Relaxed structures: ZrAs

Biaxial strain was applied to ZrAs in the (0001) plane. Positive strain is tensile. The atoms and the rest of the lattice relaxed, so that the only stress is the imposed one.

ZrAs (P63/mmc), +1.2% biaxial strain in the (0001) plane, relaxed in PBEsol:
{"group": "P6_3/mmc", "cell": {"a": 3.826, "c": 12.689}, "sites": [["As", "2a", 0, 0, 0], ["As", "2d", "1/3", "2/3", 0.75], ["Zr", "4f", "1/3", "2/3", 0.1161]]}

ZrAs (P63/mmc), +1.2% biaxial strain in the (0001) plane, relaxed in r2SCAN:
{"group": "P6_3/mmc", "cell": {"a": 3.877, "c": 12.764}, "sites": [["As", "2a", 0, 0, 0], ["As", "2d", "1/3", "2/3", 0.75], ["Zr", "4f", "1/3", "2/3", 0.1164]]}

ZrAs (P63/mmc), +2.4% biaxial strain in the (0001) plane, relaxed in PBEsol:
{"group": "P6_3/mmc", "cell": {"a": 3.872, "c": 12.553}, "sites": [["As", "2a", 0, 0, 0], ["As", "2d", "1/3", "2/3", 0.75], ["Zr", "4f", "1/3", "2/3", 0.1158]]}

ZrAs (P63/mmc), +2.4% biaxial strain in the (0001) plane, relaxed in r2SCAN:
{"group": "P6_3/mmc", "cell": {"a": 3.923, "c": 12.638}, "sites": [["As", "2a", 0, 0, 0], ["As", "2d", "1/3", "2/3", 0.75], ["Zr", "4f", "1/3", "2/3", 0.1162]]}

ZrAs (P63/mmc), +3.6% biaxial strain in the (0001) plane, relaxed in PBEsol:
{"group": "P6_3/mmc", "cell": {"a": 3.917, "c": 12.422}, "sites": [["As", "2a", 0, 0, 0], ["As", "2d", "1/3", "2/3", 0.75], ["Zr", "4f", "1/3", "2/3", 0.1155]]}

ZrAs (P63/mmc), +3.6% biaxial strain in the (0001) plane, relaxed in r2SCAN:
{"group": "P6_3/mmc", "cell": {"a": 3.969, "c": 12.517}, "sites": [["As", "2a", 0, 0, 0], ["As", "2d", "1/3", "2/3", 0.75], ["Zr", "4f", "1/3", "2/3", 0.116]]}

ZrAs (P63/mmc), +3.6% biaxial strain in the (0001) plane, other dimensions held, relaxed in PBEsol:
{"group": "P6_3/mmc", "cell": {"a": 3.917, "c": 12.83}, "sites": [["As", "2a", 0, 0, 0], ["As", "2d", "1/3", "2/3", 0.75], ["Zr", "4f", "1/3", "2/3", 0.1158]]}

ZrAs (P63/mmc), +3.6% biaxial strain in the (0001) plane, other dimensions held, relaxed in r2SCAN:
{"group": "P6_3/mmc", "cell": {"a": 3.969, "c": 12.897}, "sites": [["As", "2a", 0, 0, 0], ["As", "2d", "1/3", "2/3", 0.75], ["Zr", "4f", "1/3", "2/3", 0.1162]]}
